Computed properties of B2CSe (P3m1)

This crystal was modelled from B2CS (P3m1; itself made from BAs by substitution) by replacing S by Se.

rev-vdW-DF2: plane-wave DFT (VASP), gave the structure
G0W0@PBE: many-body GW (VASP), at the rev-vdW-DF2 geometry
LAK: meta-GGA DFT (VASP), at the rev-vdW-DF2 geometry
HSE06@PBE: hybrid DFT (GPAW), at the rev-vdW-DF2 geometry

Computing times, on virtual CPUs of a shared server
Method | k-points | One run
rev-vdW-DF2 (VASP) | 14×14×7 | not given
LAK (VASP) | 14×14×7 | not given
HSE06@PBE (GPAW) | 8×8×4 | 1.8 min on 2 CPUs
G0W0@PBE (VASP) | 6×6×3 | not given
One run is the wall time to compute the 4-atom cell from scratch, at fixed geometry with those k-points, plus any analysis of its bands, orbitals and charges, which differs between methods.

The G0W0@PBE k-mesh misses a band edge, which was reached by a step of 0.25 eV along the rev-vdW-DF2 bands. The formation energy's elemental references include diamond-cubic C.

data_B2CSe
_symmetry_space_group_name_H-M 'P3m1'
_symmetry_Int_Tables_number 156
_cell_length_a 2.967
_cell_length_b 2.967
_cell_length_c 5.745
_cell_angle_alpha 90
_cell_angle_beta 90
_cell_angle_gamma 120
loop_
_atom_site_label
_atom_site_fract_x
_atom_site_fract_y
_atom_site_fract_z
B1 0.3333 0.6667 0.2911
B2 0.6667 0.3333 0.9756
C1 0.3333 0.6667 0.0079
Se1 0.6667 0.3333 0.4754

Band gap (eV): rev-vdW-DF2 gives 0.61, G0W0@PBE gives 1.41, LAK gives 1.12, HSE06@PBE gives 1.42
Formation energy (eV/atom): rev-vdW-DF2 gives 0.252
Volume per atom (Å³): rev-vdW-DF2 gives 10.95
Harmonic-mean electron mass (m_e): LAK gives 0.965
Harmonic-mean hole mass (m_e): LAK gives 0.34
Highest TO phonon at Γ (cm⁻¹): rev-vdW-DF2 gives 952

In rev-vdW-DF2 the gap is indirect; the valence edge is mainly Se p, B p and C p; the conduction edge is mainly B p.

At 0 K, rev-vdW-DF2 finds no imaginary vibration at the zone centre. In rev-vdW-DF2 it is unstable against its elements.